Relaxed structures: Ge2SSe

One point defect at a time was put into a sheet of Ge2SSe: Se-on-Ge antisite (next to 1 S and 2 Se); Ge vacancy (next to 2 S and 1 Se); Se vacancy. The perfect cell has 32 atoms. Its lattice was held, and the atoms relaxed.

A neutral Se-on-Ge antisite (next to 1 S and 2 Se) in a sheet of Ge2SSe, 32-atom cell, relaxed in PBEsol (GPAW):
32
Lattice="8.0753 7.6961 0 -8.0753 7.6961 0 0 0 15.7276" pbc="T T F"
S -1.961 4.788 6.542
S -1.961 12.528 6.542
Ge 0.42 6.718 6.649
Ge 4.437 6.742 6.612
S 2.067 8.658 6.64
Ge 0.42 10.598 6.649
Ge 4.437 10.574 6.612
Ge 0.393 2.895 6.741
S 2.1 4.765 6.702
Ge -3.588 6.727 6.702
S -1.886 8.658 6.682
S 6.111 8.658 6.671
Ge -3.588 10.59 6.702
S 2.1 12.551 6.702
Ge 0.393 14.421 6.741
S -5.993 8.658 7.111
Ge -1.765 4.829 8.907
Ge -1.765 12.487 8.907
Ge 2.358 4.794 9.049
Ge -1.688 8.658 9.032
Ge 2.286 8.658 8.991
Ge 6.315 8.658 9.026
Ge 2.358 12.522 9.049
Se 0.109 6.697 9.128
Se 4.114 6.74 9.102
Se 0.109 10.619 9.128
Se 4.114 10.576 9.102
Se 0.039 2.902 9.214
Se -3.722 6.596 9.212
Se -3.722 10.721 9.212
Se 0.039 14.415 9.214
Se -5.869 8.658 9.321

A neutral Ge vacancy (next to 2 S and 1 Se) in a sheet of Ge2SSe, 32-atom cell, relaxed in PBEsol (GPAW):
31
Lattice="8.0753 7.6961 0 -8.0753 7.6961 0 0 0 15.7276" pbc="T T F"
Ge 4.591 10.582 6.623
S -1.882 4.752 6.667
S 2.245 4.998 6.668
Ge 0.474 6.714 6.65
Ge 4.329 6.711 6.713
Ge -3.746 6.757 6.713
S -5.831 8.47 6.668
S -2.039 8.658 6.693
S 2.063 8.682 6.708
S 6.193 8.716 6.667
Ge -3.691 10.582 6.68
Ge 0.383 10.582 6.684
S -2.039 12.506 6.693
S 2.063 12.482 6.708
Ge 0.474 14.45 6.65
Ge -1.605 4.746 8.937
Ge 6.47 8.723 8.937
Ge 2.261 4.809 8.952
Ge -5.814 8.66 8.952
Ge -1.767 8.658 9.027
Ge -1.767 12.507 9.027
Ge 2.328 8.689 9.051
Se 4.13 10.582 9.15
Ge 2.328 12.475 9.051
Se 0.072 6.704 9.172
Se -4.006 10.582 9.192
Se 0.025 10.582 9.169
Se 0.072 14.46 9.172
Se -3.921 6.651 9.269
Se 4.154 6.817 9.269
Se 0.175 2.886 9.452
